Relaxed structures: Ti6VAl5

In Ti6VAl5, every V atom was replaced by Cr, Nb or Ta. Each began in the structure of Ti6VAl5, and the atoms and the lattice relaxed within its symmetry.

Ti6VAl5 (P2/m), relaxed in PBEsol (GPAW):
{"group": "P2/m", "cell": {"a": 4.766, "b": 5.732, "c": 6.881, "beta": 93.58}, "sites": [["Al", "1e", 0.5, 0.5, 0], ["Al", "2m", 0.1616, 0, 0.3304], ["Al", "2n", 0.1604, 0.5, 0.338], ["Ti", "2i", 0, 0.2462, 0], ["Ti", "4o", 0.3457, 0.2466, 0.6728], ["V", "1d", 0.5, 0, 0]]}

Ti6CrAl5 (P2/m), relaxed in PBEsol (GPAW):
{"group": "P2/m", "cell": {"a": 4.769, "b": 5.685, "c": 6.826, "beta": 92.82}, "sites": [["Al", "1e", 0.5, 0.5, 0], ["Al", "2m", 0.1632, 0, 0.3326], ["Al", "2n", 0.1602, 0.5, 0.3397], ["Cr", "1d", 0.5, 0, 0], ["Ti", "2i", 0, 0.244, 0], ["Ti", "4o", 0.3472, 0.2444, 0.6782]]}

Ti6NbAl5 (P2/m), relaxed in PBEsol (GPAW):
{"group": "P2/m", "cell": {"a": 4.736, "b": 5.875, "c": 6.95, "beta": 96.17}, "sites": [["Al", "1e", 0.5, 0.5, 0], ["Al", "2m", 0.1517, 0, 0.3272], ["Al", "2n", 0.155, 0.5, 0.3381], ["Nb", "1d", 0.5, 0, 0], ["Ti", "2i", 0, 0.2545, 0], ["Ti", "4o", 0.3496, 0.2498, 0.6671]]}

Ti6TaAl5 (P2/m), relaxed in PBEsol (GPAW):
{"group": "P2/m", "cell": {"a": 4.739, "b": 5.866, "c": 6.954, "beta": 95.97}, "sites": [["Al", "1e", 0.5, 0.5, 0], ["Al", "2m", 0.1527, 0, 0.3265], ["Al", "2n", 0.1558, 0.5, 0.3379], ["Ta", "1d", 0.5, 0, 0], ["Ti", "2i", 0, 0.2548, 0], ["Ti", "4o", 0.3491, 0.2499, 0.6668]]}
